Relaxed structures: SrPtGa

In SrPtGa, every Sr atom was replaced by Ca, Ba or La. Each began in the structure of SrPtGa, and the atoms and the lattice relaxed within its symmetry.

SrPtGa (P63/mmc), relaxed in vdW-DF2 (VASP):
{"group": "P6_3/mmc", "cell": {"a": 4.513, "c": 8.962}, "sites": [["Ga", "2d", "1/3", "2/3", 0.75], ["Pt", "2c", "1/3", "2/3", 0.25], ["Sr", "2a", 0, 0, 0]]}

SrPtGa (P63/mmc), relaxed in MS2 (GPAW):
{"group": "P6_3/mmc", "cell": {"a": 4.33, "c": 8.815}, "sites": [["Ga", "2d", "1/3", "2/3", 0.75], ["Pt", "2c", "1/3", "2/3", 0.25], ["Sr", "2a", 0, 0, 0]]}

CaPtGa (P63/mmc), unstable to distortion according to a learned potential, relaxed in PBEsol (our DFT code):
{"group": "P6_3/mmc", "cell": {"a": 4.357, "c": 7.362}, "sites": [["Ca", "2a", 0, 0, 0], ["Ga", "2d", "1/3", "2/3", 0.75], ["Pt", "2c", "1/3", "2/3", 0.25]]}

CaPtGa (P63/mmc), unstable to distortion according to a learned potential, relaxed in vdW-DF2 (VASP):
{"group": "P6_3/mmc", "cell": {"a": 4.48, "c": 7.983}, "sites": [["Ca", "2a", 0, 0, 0], ["Ga", "2d", "1/3", "2/3", 0.75], ["Pt", "2c", "1/3", "2/3", 0.25]]}

CaPtGa (P63/mmc), unstable to distortion according to a learned potential, relaxed in MS2 (GPAW):
{"group": "P6_3/mmc", "cell": {"a": 4.329, "c": 7.741}, "sites": [["Ca", "2a", 0, 0, 0], ["Ga", "2d", "1/3", "2/3", 0.75], ["Pt", "2c", "1/3", "2/3", 0.25]]}

BaPtGa (P63/mmc), relaxed in PBEsol (our DFT code):
{"group": "P6_3/mmc", "cell": {"a": 4.364, "c": 9.324}, "sites": [["Ba", "2a", 0, 0, 0], ["Ga", "2d", "1/3", "2/3", 0.75], ["Pt", "2c", "1/3", "2/3", 0.25]]}

BaPtGa (P63/mmc), relaxed in vdW-DF2 (VASP):
{"group": "P6_3/mmc", "cell": {"a": 4.6, "c": 9.661}, "sites": [["Ba", "2a", 0, 0, 0], ["Ga", "2d", "1/3", "2/3", 0.75], ["Pt", "2c", "1/3", "2/3", 0.25]]}

BaPtGa (P63/mmc), relaxed in MS2 (GPAW):
{"group": "P6_3/mmc", "cell": {"a": 4.366, "c": 9.586}, "sites": [["Ba", "2a", 0, 0, 0], ["Ga", "2d", "1/3", "2/3", 0.75], ["Pt", "2c", "1/3", "2/3", 0.25]]}

LaPtGa (P63/mmc), unstable to distortion according to a learned potential, relaxed in PBEsol (our DFT code):
{"group": "P6_3/mmc", "cell": {"a": 4.457, "c": 7.598}, "sites": [["Ga", "2d", "1/3", "2/3", 0.75], ["La", "2a", 0, 0, 0], ["Pt", "2c", "1/3", "2/3", 0.25]]}

LaPtGa (P63/mmc), unstable to distortion according to a learned potential, relaxed in vdW-DF2 (VASP):
{"group": "P6_3/mmc", "cell": {"a": 4.615, "c": 8.157}, "sites": [["Ga", "2d", "1/3", "2/3", 0.75], ["La", "2a", 0, 0, 0], ["Pt", "2c", "1/3", "2/3", 0.25]]}

BaPtGa (P63/mmc), held on the lattice of SrPtGa, relaxed in r2SCAN (our DFT code):
{"group": "P6_3/mmc", "cell": {"a": 4.32, "c": 8.964}, "sites": [["Ba", "2a", 0, 0, 0], ["Ga", "2d", "1/3", "2/3", 0.75], ["Pt", "2c", "1/3", "2/3", 0.25]]}

BaPtGa (P63/mmc), held on the lattice of SrPtGa, relaxed in PBEsol (our DFT code):
{"group": "P6_3/mmc", "cell": {"a": 4.323, "c": 8.643}, "sites": [["Ba", "2a", 0, 0, 0], ["Ga", "2d", "1/3", "2/3", 0.75], ["Pt", "2c", "1/3", "2/3", 0.25]]}

BaPtGa (P63/mmc), held on the lattice of SrPtGa, relaxed in vdW-DF2 (VASP):
{"group": "P6_3/mmc", "cell": {"a": 4.513, "c": 8.962}, "sites": [["Ba", "2a", 0, 0, 0], ["Ga", "2d", "1/3", "2/3", 0.75], ["Pt", "2c", "1/3", "2/3", 0.25]]}

BaPtGa (P63/mmc), held on the lattice of SrPtGa, relaxed in MS2 (GPAW):
{"group": "P6_3/mmc", "cell": {"a": 4.33, "c": 8.817}, "sites": [["Ba", "2a", 0, 0, 0], ["Ga", "2d", "1/3", "2/3", 0.75], ["Pt", "2c", "1/3", "2/3", 0.25]]}
